SrLa (R-3m)

This crystal was built from SrEu (Cmmm; itself made from Eu by substitution) by replacing Eu by La, then relaxing it anew from the CuPt type structure.

Structure relaxed by PBEsol in the program Quantum ESPRESSO. Relaxed separately: the machine-learned potential PET-MAD-S 1.6 and LDA (VASP).

Computing times, on virtual CPUs of a shared Intel Xeon (Granite Rapids) server
Method | k-points | One run
PBEsol (Quantum ESPRESSO) | 11×11×11 | 3.1 min on 1 CPU
LDA (VASP) | 11×11×11 | not given
MS2 (GPAW) | 11×11×11 | not given
PET-MAD-S 1.6 | n/a | under 1 s on 1 CPU
One run is the wall time to compute the 2-atom cell from scratch, at fixed geometry with those k-points, plus any analysis of its bands, orbitals and charges, which differs between methods.

The density of states is a broadened average over interpolated bands, and can be 20% or more from the value at the Fermi level itself. The Fermi velocity is from interpolated bands, which at times puts it 10 to 20% too low.

data_SrLa
_symmetry_space_group_name_H-M 'R-3m'
_symmetry_Int_Tables_number 166
_cell_length_a 3.818
_cell_length_b 3.818
_cell_length_c 19.515
_cell_angle_alpha 90
_cell_angle_beta 90
_cell_angle_gamma 120
loop_
_atom_site_label
_atom_site_fract_x
_atom_site_fract_y
_atom_site_fract_z
Sr1 0 0 0
La1 0 0 0.5

Formation energy (eV/atom): PBEsol gives 0.165, PET-MAD-S 1.6 gives 0.127, LDA gives 0.159
Volume per atom (Å³): PBEsol gives 41.05, PET-MAD-S 1.6 gives 42.47, LDA gives 38.53
Bulk modulus (GPa): PET-MAD-S 1.6 gives 16
Density of states at E_F (states/eV per atom): PBEsol gives 1.69, LDA gives 1.55
Shear modulus (GPa): PET-MAD-S 1.6 gives 8
Debye temperature from elasticity (K): PET-MAD-S 1.6 gives 129
Highest phonon at Γ (cm⁻¹): PET-MAD-S 1.6 gives 105
Mean Fermi velocity (10⁵ m/s): PBEsol gives 2.5, LDA gives 2.7

It has no band gap in PBEsol, and the states at the Fermi level are mainly La d and Sr d.

At 0 K, local-orbital AM05 in the program SIESTA finds no imaginary vibration at the zone centre. In PBEsol it is unstable against its elements.